Relaxed structures: HfIn15Bi16

A second Hf atom was put on In sites at different distances from the first, in Hf-doped InBi. All runs used one cell of 32 atoms, in which the atoms and the lattice relaxed.

HfIn15Bi16 (I-4m2), relaxed in PBEsol:
{"group": "I-4m2", "cell": {"a": 9.841, "c": 19.128}, "sites": [["Bi", "8i", 0, 0.238, 0.9002], ["Bi", "8i", 0, 0.2443, 0.1457], ["Bi", "8i", 0, 0.2494, 0.6514], ["Bi", "8i", 0, 0.2522, 0.4017], ["Hf", "2a", 0, 0, 0], ["In", "2b", 0, 0, 0.5], ["In", "2c", 0, 0.5, 0.25], ["In", "2d", 0, 0.5, 0.75], ["In", "4e", 0, 0, 0.2513], ["In", "4f", 0, 0.5, 0.5038], ["In", "8g", 0.2486, 0.2486, 0], ["In", "8h", 0.2481, 0.2519, 0.25]]}

HfIn7Bi8 (C2), close pair, relaxed in PBEsol:
{"group": "C2", "cell": {"a": 14.225, "b": 14.051, "c": 11.418, "beta": 127.9}, "sites": [["Bi", "4c", 0.0181, 0.875, 0.797], ["Bi", "4c", 0.0235, 0.1161, 0.2763], ["Bi", "4c", 0.0235, 0.6339, 0.2764], ["Bi", "4c", 0.0262, 0.375, 0.7978], ["Bi", "4c", 0.2332, 0.875, 0.7172], ["Bi", "4c", 0.234, 0.1182, 0.2165], ["Bi", "4c", 0.234, 0.6318, 0.2165], ["Bi", "4c", 0.2361, 0.875, 0.2538], ["Hf", "2a", 0, 0.0059, 0], ["Hf", "2a", 0, 0.7441, 0], ["In", "2a", 0, 0.244, 0], ["In", "2a", 0, 0.506, 0], ["In", "2b", 0, 0.0001, 0.5], ["In", "2b", 0, 0.2572, 0.5], ["In", "2b", 0, 0.4928, 0.5], ["In", "2b", 0, 0.7499, 0.5], ["In", "4c", 0.2422, 0.2527, 0.4916], ["In", "4c", 0.2422, 0.4974, 0.4916], ["In", "4c", 0.2464, 0.0024, 0.9939], ["In", "4c", 0.2465, 0.7476, 0.9939]]}

HfIn7Bi8 (Imm2), middle pair, relaxed in PBEsol:
{"group": "Imm2", "cell": {"a": 9.93, "b": 9.933, "c": 18.63}, "sites": [["Bi", "4c", 0.2234, 0, 0.9067], ["Bi", "4c", 0.2458, 0, 0.3987], ["Bi", "4c", 0.2487, 0, 0.1408], ["Bi", "4c", 0.2497, 0, 0.6506], ["Bi", "4d", 0, 0.2235, 0.3433], ["Bi", "4d", 0, 0.2458, 0.8513], ["Bi", "4d", 0, 0.2487, 0.1092], ["Bi", "4d", 0, 0.2497, 0.5994], ["Hf", "2a", 0, 0, 0.0183], ["Hf", "2a", 0, 0, 0.2317], ["In", "2a", 0, 0, 0.5021], ["In", "2a", 0, 0, 0.7479], ["In", "2b", 0, 0.5, 0.2595], ["In", "2b", 0, 0.5, 0.4906], ["In", "2b", 0, 0.5, 0.7501], ["In", "2b", 0, 0.5, 0], ["In", "8e", 0.2444, 0.2522, 0.0029], ["In", "8e", 0.2477, 0.2555, 0.7471]]}

HfIn7Bi8 (C2), far pair, relaxed in PBEsol:
{"group": "C2", "cell": {"a": 14.038, "b": 14.303, "c": 11.324, "beta": 127.57}, "sites": [["Bi", "4c", 0.0136, 0.6177, 0.302], ["Bi", "4c", 0.0137, 0.8822, 0.802], ["Bi", "4c", 0.0264, 0.1193, 0.2864], ["Bi", "4c", 0.0264, 0.3807, 0.7864], ["Bi", "4c", 0.2418, 0.8711, 0.7214], ["Bi", "4c", 0.2418, 0.6289, 0.2214], ["Bi", "4c", 0.2423, 0.1152, 0.2317], ["Bi", "4c", 0.2423, 0.3848, 0.7318], ["Hf", "2a", 0, 0.0175, 0], ["Hf", "2b", 0, 0.4824, 0.5], ["In", "2a", 0, 0.2426, 0], ["In", "2a", 0, 0.5052, 0], ["In", "2a", 0, 0.739, 0], ["In", "2b", 0, 0.2573, 0.5], ["In", "2b", 0, 0.761, 0.5], ["In", "2b", 0, 0.9948, 0.5], ["In", "4c", 0.2437, 0.0046, 0.9906], ["In", "4c", 0.2437, 0.4954, 0.4907], ["In", "4c", 0.2453, 0.7489, 0.4905], ["In", "4c", 0.2453, 0.7512, 0.9905]]}
